Computed properties of Sr2Zr2OSe5 (Amm2)

Sr2Zr2OSe5 was built from Ba2Zr2SSe5 (Amm2; itself made from BaZrSe3 by substitution) by replacing Ba by Sr, then replacing S by O.

How was it computed?
The geometry is from PBE (VASP, 520 eV cutoff) under symmetry constraints. Single-point runs followed with r2SCAN (VASP). Values from the machine-learned potential MACE-MPA-0 follow a separate relaxation.

Computing times, on virtual CPUs of a shared server
Method | k-points | One run
PBE (VASP) | 5×6×6 | 4.1 min on 2 CPUs
r2SCAN (VASP) | 5×6×6 | 7 min on 4 CPUs
MACE-MPA-0 | n/a | under 1 s on 1 CPU
One run is the wall time to compute the 10-atom cell from scratch, at fixed geometry with those k-points, plus any analysis of its bands, orbitals and charges, which differs between methods.

A machine-learned potential finds that this structure, once disturbed, distorts and gains at least 76 meV per atom. In PBE, the conduction edge lies off the points of symmetry and was only roughly located, which at times puts the electron mass 10% or more off.

Where are the atoms?
The crystal is orthorhombic (Amm2). Its primitive cell in extended XYZ format, in Å:
10
Lattice="6.2723 0 0 0 3.6008 6.0574 0 -3.6008 6.0574" pbc="T T T"
O 0 0 10.777
Se 3.136 -1.765 4.867
Se 3.136 0 2.114
Se 3.136 1.765 4.867
Se 0 1.691 7.312
Se 0 -1.691 7.312
Zr 4.744 0 12.047
Zr 1.528 0 12.047
Sr 0 0 3.736
Sr 3.136 0 7.611

Zr has 1 O at 1.99 and 5 Se at 2.69 to 2.78 Å.

What does the calculation predict?
Property | Method and value
Band gap (eV) | PBE gives 0.35, r2SCAN gives 0.62
Formation energy (eV/atom) | PBE gives −1.744, MACE-MPA-0 gives −1.757
Volume per atom (Å³) | PBE gives 27.36, MACE-MPA-0 gives 27.20
Harmonic-mean electron mass (m_e) | PBE gives 0.515
Harmonic-mean hole mass (m_e) | PBE gives 0.36

In PBE the gap is nearly direct; the valence edge is mainly Se p; the conduction edge is mainly Zr d.

What is known of its stability?
At 0 K, MACE-MPA-0 finds it unstable, with imaginary vibration at the zone centre (down to 78i cm⁻¹).